Relaxed structures: InGaO3

In InGaO3, every O atom was replaced by Se or Te. Each began in the structure of InGaO3, and the atoms and the lattice relaxed within its symmetry.

InGaSe3 (C2/m), relaxed in PBEsol (VASP):
{"group": "C2/m", "cell": {"a": 14.276, "b": 3.815, "c": 12.152, "beta": 124.52}, "sites": [["Ga", "4i", 0.2374, 0.5, 0.3854], ["In", "4i", 0.2297, 0, 0.1054], ["Se", "4i", 0.1153, 0, 0.841], ["Se", "4i", 0.1169, 0.5, 0.1514], ["Se", "4i", 0.1342, 0.5, 0.4963]]}
